Co12Zn2Sb3P4 (P-6)

The starting structure is that of Li2Co12P7 (P-6), with the P on one of its sites replaced by Sb, and Li replaced by Zn.

VASP relaxed the atoms and the lattice in PBE, with PBE PAW potentials (P, Co, Zn, Sb), a 520 eV cutoff, Gaussian smearing of 0.1 eV and 3×3×8 k-points along the computed cell's own vectors. The spins are collinear and spin–orbit coupling is left out, so no moment has an orbital part. An atom's moment is the part within a sphere round it, so the atoms' moments needn't add up to the cell's.

Computing times, on virtual CPUs of a shared Intel Xeon server
Method | k-points | Work | Runs | Total CPU time
PBE (VASP) | 3×3×8 | 1 cell of 21 atoms, relaxed | 4 | 3.5 h
A total includes any relaxation, mostly from another method's geometry, and further runs for band edges, spin states, other properties or references, whose cells and meshes can differ.

The PBE formation energy is against the pure elements, each relaxed by the same method, and has no fitted corrections. In a test on known compounds, such values lay typically 0.05 eV per atom from measured enthalpies, and over 0.18 in one case of ten. It doesn't show whether the crystal is stable against other compounds.

The crystal is hexagonal (P-6). Its 21-atom cell in POSCAR format:
Co12Zn2Sb3P4
1.0
9.5969 0 0
-4.7984 8.3111 0
0 0 3.42
P Co Zn Sb
4 12 2 3
Direct
0.9512 0.2245 0.5
0.2733 0.0488 0.5
0.7755 0.7267 0.5
0.6667 0.3333 0
0.2884 0.9096 0
0.6212 0.7116 0
0.0904 0.3788 0
0.7917 0.1897 0
0.3981 0.2083 0
0.8103 0.6019 0
0.7791 0.9616 0.5
0.1826 0.2209 0.5
0.0384 0.8174 0.5
0.5502 0.1416 0.5
0.5914 0.4498 0.5
0.8584 0.4086 0.5
0 0 0
0.3333 0.6667 0.5
0.5548 0.9265 0
0.3717 0.4452 0
0.0735 0.6283 0

Spin moments in μB, in the same order of atoms:
PBE: 0.00 0.00 0.00 0.00 0.08 0.08 0.08 0.10 0.10 0.10 0.03 0.03 0.03 0.34 0.34 0.34 0.00 −0.01 0.00 0.00 0.00

Net spin moment of the 21-atom cell: PBE gives 1.55 μB
Formation energy: PBE gives −0.241 eV/atom
Volume: PBE gives 12.99 Å³ per atom

In PBE the state given has parallel spins, and no gap or one of under 0.1 eV. Its spins started with sizes of 2.5 μB on Co. The crystal was first relaxed from a start with parallel spins, and two other patterns of signs were then tried at that geometry. Both ended with much the same moments as the first. An order that wasn't tried may lie lower. The relaxation kept the symmetry of the atoms and their starting spins. Any distortions of under 0.02 Å were then averaged out.